Na4Li3Mn5O12 (C2/m)

The starting structure is that of Li7Co5O12 (C2/m), with Co replaced by Mn, and the Li on one of its sites replaced by Na.

Method
VASP relaxed the atoms and the lattice in PBE+U, with PBE PAW potentials (Li_sv, O, Na_pv, Mn_pv), a 520 eV cutoff, Gaussian smearing of 0.05 eV, U = 3.9 eV on Mn d and 5×5×2 k-points along the computed cell's own vectors. r2SCAN was run once at that geometry, with no U, from the same starting spins. The spins are collinear and spin–orbit coupling is left out, so no moment has an orbital part. An atom's moment is the part within a sphere round it, so the atoms' moments needn't add up to the cell's. In a test, such moments on V to Ni lay typically 0.2 to 0.4 μB from measured ordered moments. In a test, a search of spin orders like the one below ended with antiparallel spins for three in four known antiferromagnets, and with parallel ones for seven in eight ferromagnets.

Computing times, on virtual CPUs of a shared server
Method | k-points | Work | Runs | Total CPU time
PBE+U (VASP) | 5×5×2 | 1 cell of 24 atoms, relaxed | 6 | 2.2 h
r2SCAN (VASP) | 5×5×2 | 1 cell of 24 atoms, fixed geometry | 1 | 52 min
A total includes any relaxation, mostly from another method's geometry, and further runs for band edges, spin states, other properties or references, whose cells and meshes can differ.

A machine-learned potential finds that the relaxed structure, once disturbed, distorts and gains about 7 meV per atom or more. The PBE+U formation energy is against the pure elements, each relaxed by the same method but with no U on Mn. It includes the fitted corrections of Wang et al. (2021) that the Materials Project uses: −0.687 eV for each O and −1.668 eV for each Mn. In a test on known compounds, such values lay typically 0.05 eV per atom from measured enthalpies, and over 0.18 in one case of ten. It doesn't show whether the crystal is stable against other compounds.

Structure
The crystal is monoclinic (C2/m). Its 24-atom cell in fractional coordinates:
a, b, c = 5.236, 5.236, 10.611 Å; α, β, γ = 95.66°, 95.66°, 120.34°
Li 0.2436 0.2436 0.7499
Li 0.7564 0.7564 0.2501
Li 0 0 0
O 0.4852 0.7986 0.4016
O 0.6802 0.0363 0.0983
O 0.4198 0.4198 0.1062
O 0.9637 0.3198 0.9017
O 0.2014 0.5148 0.5984
O 0.5802 0.5802 0.8938
O 0.9007 0.9007 0.62
O 0.3198 0.9637 0.9017
O 0.5148 0.2014 0.5984
O 0.0993 0.0993 0.38
O 0.7986 0.4852 0.4016
O 0.0363 0.6802 0.0983
Na 0.5907 0.915 0.7545
Na 0.4093 0.085 0.2455
Na 0.085 0.4093 0.2455
Na 0.915 0.5907 0.7545
Mn 0.3338 0.6662 0
Mn 0.5 0.5 0.5
Mn 0.8404 0.1596 0.5
Mn 0.6662 0.3338 0
Mn 0.1596 0.8404 0.5

Spin moments in μB, in the same order of atoms:
PBE+U: 0.00 0.00 0.00 −0.05 −0.08 −0.08 −0.08 −0.05 −0.08 0.09 −0.08 −0.05 0.09 −0.05 −0.08 0.00 0.00 0.00 0.00 3.23 3.90 3.88 3.23 3.88
r2SCAN: 0.00 0.00 0.00 0.00 −0.01 −0.02 −0.01 0.00 −0.02 0.15 −0.01 0.00 0.15 0.00 −0.01 0.00 0.00 0.00 0.00 2.98 3.79 3.74 2.98 3.74

Results
Net spin moment of the 24-atom cell: PBE+U gives 18.00 μB, r2SCAN gives 18.00 μB
Formation energy: PBE+U gives −2.033 eV/atom
Volume: PBE+U gives 10.25 Å³ per atom

In PBE+U the state given has parallel spins, and a gap at the computed k-points. Its spins started with sizes of 5 μB on Mn. The crystal was first relaxed from a start with parallel spins, and two other patterns of signs were then tried at that geometry. The first state is the one given. The nearest other had antiparallel spins that don't cancel, with a net moment of 4.00 μB for this cell, and lay 14 meV per atom of Mn above it. An order that wasn't tried may lie lower. The relaxation kept the symmetry of the atoms and their starting spins. Any distortions of under 0.02 Å were then averaged out.